Relaxed structures: CoSbS

In CoSbS, one S atom in 16 was replaced by P or Cl. All runs used one cell of 48 atoms, in which the atoms and the lattice relaxed.

P substituting for S in CoSbS (P213), 1 in 16, relaxed in PBEsol:
{"group": "R3", "cell": {"a": 16.274, "c": 9.971}, "sites": [["Co", "3a", 0, 0, 0.7287], ["Co", "9b", 0.0003, 0.5001, 0.7281], ["Co", "9b", 0.076, 0.1741, 0.4251], ["Co", "9b", 0.0764, 0.6746, 0.4241], ["Co", "9b", 0.0983, 0.4243, 0.4242], ["Co", "9b", 0.1597, 0.0682, 0.0903], ["P", "3a", 0, 0, 0.1222], ["S", "9b", 0.0003, 0.5001, 0.127], ["S", "9b", 0.0423, 0.7075, 0.9576], ["S", "9b", 0.0423, 0.208, 0.9575], ["S", "9b", 0.1254, 0.0009, 0.6247], ["S", "9b", 0.1656, 0.4581, 0.958], ["Sb", "3a", 0, 0, 0.3748], ["Sb", "9b", 0.0009, 0.5009, 0.3801], ["Sb", "9b", 0.043, 0.838, 0.2066], ["Sb", "9b", 0.0432, 0.3367, 0.2069], ["Sb", "9b", 0.1264, 0.1228, 0.8743], ["Sb", "9b", 0.1638, 0.707, 0.2068]]}

Cl substituting for S in CoSbS (P213), 1 in 16, relaxed in PBEsol:
{"group": "R3", "cell": {"a": 16.333, "c": 9.959}, "sites": [["Cl", "3a", 0, 0, 0.627], ["Co", "3a", 0, 0, 0.2275], ["Co", "9b", 0.0758, 0.6732, 0.9236], ["Co", "9b", 0.0762, 0.1734, 0.9229], ["Co", "9b", 0.0974, 0.4233, 0.9237], ["Co", "9b", 0.1638, 0.0709, 0.5895], ["Co", "9b", 0.1666, 0.8332, 0.5624], ["S", "9b", 0, 0.5002, 0.6252], ["S", "9b", 0.0421, 0.2081, 0.4579], ["S", "9b", 0.0423, 0.7079, 0.458], ["S", "9b", 0.1265, 0.0017, 0.1248], ["S", "9b", 0.1654, 0.4569, 0.4571], ["Sb", "3a", 0, 0, 0.8975], ["Sb", "9b", 0.0016, 0.5004, 0.8791], ["Sb", "9b", 0.0428, 0.8354, 0.7061], ["Sb", "9b", 0.0433, 0.3364, 0.7066], ["Sb", "9b", 0.1273, 0.124, 0.3728], ["Sb", "9b", 0.1627, 0.7066, 0.7064]]}
